Crystal record: Ta2NbWRu2 (Cmmm)

The starting structure is that of TaRu (P4/mmm), with 1/3 of the Ta replaced by Nb and 1/3 of the Ru replaced by W in one ordered arrangement.

Structure relaxed by r2SCAN in our DFT code. Relaxed separately: the hybrid HSE06 (our DFT code), PBEsol (our DFT code) and the machine-learned potential PET-OMAD-S.

Computing times, on virtual CPUs of a shared AMD EPYC server
Method | k-points | One run
r2SCAN (our DFT code) | 9×12×9 | 70 s on 1 CPU
r2SCAN (VASP) | 9×12×9 | not given
PBEsol (our DFT code) | 9×12×9 | 43 s on 1 CPU
r2SCAN-L (VASP) | 9×12×9 | not given
r2SCAN+SOC (our DFT code) | 9×12×9 | 3 min on 8 CPUs
HSE06 (our DFT code) | 7×10×7 | 38 s on 6 CPUs
PET-OMAD-S | n/a | under 1 s on 1 CPU
One run is the wall time to compute the 6-atom cell from scratch, at fixed geometry with those k-points, plus any analysis of its bands, orbitals and charges, which differs between methods.

HSE06 tends to make a metal's bands too wide and its moments too large, so a GGA is often nearer to measurement. The density of states is a broadened average over interpolated bands, and can be 20% or more from the value at the Fermi level itself. The k-mesh alone can make changes of about 3% in the density of states, so its trend here is hardly resolved.

Orthorhombic, Cmmm (No. 65), with a = 4.464 Å, b = 13.556 Å, c = 3.187 Å
Nb 2c (0, 1/2, 1/2)
Ru 4i (0, 0.3294, 0)
Ta 4j (0, 0.1650, 1/2)
W 2a (0, 0, 0)

Property | r2SCAN | HSE06 | PBEsol | PET-OMAD-S
Formation energy (eV/atom) | −0.313 | −0.418 | −0.258 | −0.266
Volume per atom (Å³) | 16.07 | 15.94 | 15.80 | 15.83
Bulk modulus (GPa) | n/a | 273 | 267 | 244
Density of states at E_F (states/eV per atom) | 0.65 | 0.38 | 0.71 | n/a
Shear modulus (GPa) | n/a | 131 | 105 | 96
Debye temperature from elasticity (K) | n/a | 396 | 355 | 339
Highest phonon at Γ (cm⁻¹) | 239 | 243 | 241 | 229

It has no band gap in r2SCAN, and the states at the Fermi level are mainly Ru d and Ta d. It has none in HSE06 either.

At 0 K, r2SCAN finds no imaginary vibration at the zone centre.